Computed properties of InAlGa2PSb3 (Cm)

This crystal was derived from InGa3PSb3 (R3m; itself made from GaSb by substitution) by replacing 33.3% of the Ga by Al in an ordered pattern.

Method
Our DFT code relaxed the cell in r2SCAN, with our DFT code's soft PAW datasets, plane waves to 500 eV, Gaussian smearing of 0.1 eV. A copy was also relaxed with the hybrid HSE06 (our DFT code) and PBEsol (our DFT code).

Computing times, on virtual CPUs of a shared AMD EPYC server
Method | k-points | One run
r2SCAN (our DFT code) | 6×6×6 | 1.8 min on 1 CPU
PBEsol (our DFT code) | 6×6×6 | 76 s on 1 CPU
rSCAN (VASP) | 6×6×6 | not given
OFR2 (VASP) | 6×6×6 | not given
HSE06 (our DFT code) | 3×3×3 | 2 min on 1 CPU
One run is the wall time to compute the 8-atom cell from scratch, at fixed geometry with those k-points, plus any analysis of its bands, orbitals and charges, which differs between methods. Semilocal runs correct the energies, forces and stresses of HSE06 (our DFT code) for a coarse k-mesh, and a single run's time leaves them out.

Spin-orbit coupling is left out of the properties listed below, though the crystal holds Sb. The formation energy's elemental references include orthorhombic P. The HSE06 k-mesh is coarse, which can put its gap about 0.05 eV off.

Structure
The crystal is monoclinic (Cm). Its primitive cell in POSCAR format:
InAlGa2PSb3
1.0
4.2858 2.4771 3.5193
-4.2858 2.4771 3.5193
0 -4.9638 3.526
P Al Ga In Sb
1 1 2 1 3
Direct
0.7421 0.7421 0.7385
0.5166 0.5166 0.9829
0.9868 0.5108 0.5129
0.5108 0.9868 0.5129
0.9853 0.9853 0.9882
0.2593 0.7407 0.2596
0.7407 0.2593 0.2596
0.2585 0.2585 0.7453

Properties
Band gap (eV): r2SCAN gives 0.32, HSE06 gives 0.64, PBEsol gives 0.03
Formation energy (eV/atom): r2SCAN gives −0.256, HSE06 gives −0.261, PBEsol gives −0.127
Volume per atom (Å³): r2SCAN gives 28.08, HSE06 gives 28.07, PBEsol gives 27.75
Bulk modulus (GPa): PBEsol gives 55

In r2SCAN the valence edge is mainly Sb p.

Stability
At 0 K, r2SCAN finds no imaginary vibration at the zone centre.